Relaxed structures: ZrCu4Zn

One point defect at a time was put into ZrCu4Zn: Cu vacancy; Zn vacancy; Zr vacancy. The perfect cell has 24 atoms. Its lattice was held, and the atoms relaxed.

ZrCu4Zn (F-43m), relaxed in r2SCAN+D3(BJ)-ATM:
{"group": "F-43m", "cell": {"a": 6.851}, "sites": [["Cu", "16e", 0.1245, 0.1245, 0.3755], ["Zn", "4d", 0.25, 0.25, 0.75], ["Zr", "4a", 0, 0, 0]]}

A neutral Cu vacancy in ZrCu4Zn (F-43m), 24-atom cell, relaxed in r2SCAN:
{"group": "R3m", "cell": {"a": 9.727, "c": 11.913}, "sites": [["Cu", "9b", 0.0827, 0.1654, 0.7862], ["Cu", "9b", 0.1637, 0.0818, 0.465], ["Cu", "9b", 0.1672, 0.3344, 0.9576], ["Cu", "18c", 0.0831, 0.4159, 0.7916], ["Zn", "3a", 0, 0, 0.2498], ["Zn", "9b", 0.0001, 0.5, 0.2489], ["Zr", "3a", 0, 0, 0.997], ["Zr", "9b", 0.1669, 0.3337, 0.3354]]}

A neutral Cu vacancy in ZrCu4Zn (F-43m), 24-atom cell, relaxed in PBEsol:
{"group": "R3m", "cell": {"a": 9.677, "c": 11.851}, "sites": [["Cu", "9b", 0.0827, 0.1654, 0.7854], ["Cu", "9b", 0.1639, 0.0819, 0.466], ["Cu", "9b", 0.1672, 0.3344, 0.9576], ["Cu", "18c", 0.0831, 0.416, 0.7915], ["Zn", "3a", 0, 0, 0.2496], ["Zn", "9b", 0.0004, 0.5002, 0.249], ["Zr", "3a", 0, 0, 0.9963], ["Zr", "9b", 0.0004, 0.5002, 0.0021]]}

A neutral Cu vacancy in ZrCu4Zn (F-43m), 24-atom cell, relaxed in r2SCAN+D3(BJ)-ATM:
{"group": "R3m", "cell": {"a": 9.689, "c": 11.867}, "sites": [["Cu", "9b", 0.0827, 0.1655, 0.7859], ["Cu", "9b", 0.1636, 0.0818, 0.4655], ["Cu", "9b", 0.1673, 0.3347, 0.9576], ["Cu", "18c", 0.0831, 0.416, 0.7915], ["Zn", "3a", 0, 0, 0.2498], ["Zn", "9b", 0, 0.5, 0.2489], ["Zr", "3a", 0, 0, 0.9969], ["Zr", "9b", 0.1668, 0.3337, 0.3352]]}

A neutral Zn vacancy in ZrCu4Zn (F-43m), 24-atom cell, relaxed in r2SCAN:
{"group": "P-43m", "cell": {"a": 6.878}, "sites": [["Cu", "4e", 0.1245, 0.1245, 0.1245], ["Cu", "12i", 0.1221, 0.3716, 0.3716], ["Zn", "3d", 0, 0, 0.5], ["Zr", "4e", 0.2661, 0.2661, 0.7339]]}

A neutral Zn vacancy in ZrCu4Zn (F-43m), 24-atom cell, relaxed in PBEsol:
{"group": "P-43m", "cell": {"a": 6.842}, "sites": [["Cu", "4e", 0.1246, 0.1246, 0.1246], ["Cu", "12i", 0.1222, 0.3719, 0.3719], ["Zn", "3d", 0, 0, 0.5], ["Zr", "4e", 0.2651, 0.2651, 0.7349]]}

A neutral Zn vacancy in ZrCu4Zn (F-43m), 24-atom cell, relaxed in r2SCAN+D3(BJ)-ATM:
{"group": "P-43m", "cell": {"a": 6.851}, "sites": [["Cu", "4e", 0.1245, 0.1245, 0.1245], ["Cu", "12i", 0.1223, 0.3718, 0.3718], ["Zn", "3d", 0, 0, 0.5], ["Zr", "4e", 0.2654, 0.2654, 0.7346]]}

A neutral Zr vacancy in ZrCu4Zn (F-43m), 24-atom cell, relaxed in r2SCAN:
{"group": "P-43m", "cell": {"a": 6.878}, "sites": [["Cu", "4e", 0.3757, 0.3757, 0.3757], ["Cu", "12i", 0.1249, 0.1249, 0.3761], ["Zn", "4e", 0.2335, 0.2335, 0.7665], ["Zr", "3c", 0, 0.5, 0.5]]}

A neutral Zr vacancy in ZrCu4Zn (F-43m), 24-atom cell, relaxed in PBEsol:
{"group": "P-43m", "cell": {"a": 6.842}, "sites": [["Cu", "4e", 0.3756, 0.3756, 0.3756], ["Cu", "12i", 0.1251, 0.1251, 0.3762], ["Zn", "4e", 0.2331, 0.2331, 0.7669], ["Zr", "3c", 0, 0.5, 0.5]]}

A neutral Zr vacancy in ZrCu4Zn (F-43m), 24-atom cell, relaxed in r2SCAN+D3(BJ)-ATM:
{"group": "P-43m", "cell": {"a": 6.851}, "sites": [["Cu", "4e", 0.3756, 0.3756, 0.3756], ["Cu", "12i", 0.1247, 0.1247, 0.3757], ["Zn", "4e", 0.2338, 0.2338, 0.7662], ["Zr", "3c", 0, 0.5, 0.5]]}
